MgHg2TeSSe (P21)

MgHg2TeSSe was derived from CdHg2S2Se (Cmc21) by replacing 50% of the S by Te in an ordered pattern, then replacing Cd by Mg.

Structure relaxed by PBEsol in our DFT code. Also run on that structure: the hybrid HSE06 (VASP). Relaxed separately: the machine-learned potential PET-MAD-S 1.6.

Computing times, on virtual CPUs of a shared Intel Xeon server
Method | k-points | One run
PBEsol (our DFT code) | 4×4×4 | 3.7 min on 1 CPU
r2SCAN (our DFT code) | 4×4×4 | 2 min on 2 CPUs
HSE06 (VASP) | 2×2×2 | not given
HSE12 (VASP) | 2×2×2 | not given
PET-MAD-S 1.6 | n/a | under 1 s on 1 CPU
One run is the wall time to compute the 12-atom cell from scratch, at fixed geometry with those k-points, plus any analysis of its bands, orbitals and charges, which differs between methods.

Spin-orbit coupling is left out of the properties listed below, though the crystal holds Hg and Te. The formation energy's elemental references include the S8 molecule.

Property | Method and value
Band gap (eV) | PBEsol gives 0.33, HSE06 gives 1.28
Formation energy (eV/atom) | PBEsol gives −0.491, PET-MAD-S 1.6 gives −0.605
Volume per atom (Å³) | PBEsol gives 28.46, PET-MAD-S 1.6 gives 29.20
Bulk modulus (GPa) | PBEsol gives 48, PET-MAD-S 1.6 gives 46
Harmonic-mean electron mass (m_e) | PBEsol gives 0.050
Harmonic-mean hole mass (m_e) | PBEsol gives 0.12

In PBEsol the gap is direct; the valence edge is mainly Te p, Se p and S p.

At 0 K, PBEsol finds no imaginary vibration at the zone centre, though r2SCAN in our DFT code finds a vibration that is very soft or unstable.

data_MgHg2TeSSe
_symmetry_space_group_name_H-M 'P21'
_symmetry_Int_Tables_number 4
_cell_length_a 7.443
_cell_length_b 7.077
_cell_length_c 7.464
_cell_angle_alpha 90
_cell_angle_beta 119.68
_cell_angle_gamma 90
loop_
_atom_site_label
_atom_site_fract_x
_atom_site_fract_y
_atom_site_fract_z
S1 0.3331 0.6275 0.3422
Te1 0.682 0.6279 0.0072
Se1 0.0061 0.1365 0.3451
Mg1 0.0374 0.4994 0.3595
Hg1 0.3402 0.9891 0.3535
Hg2 0.3201 0.5234 0.0081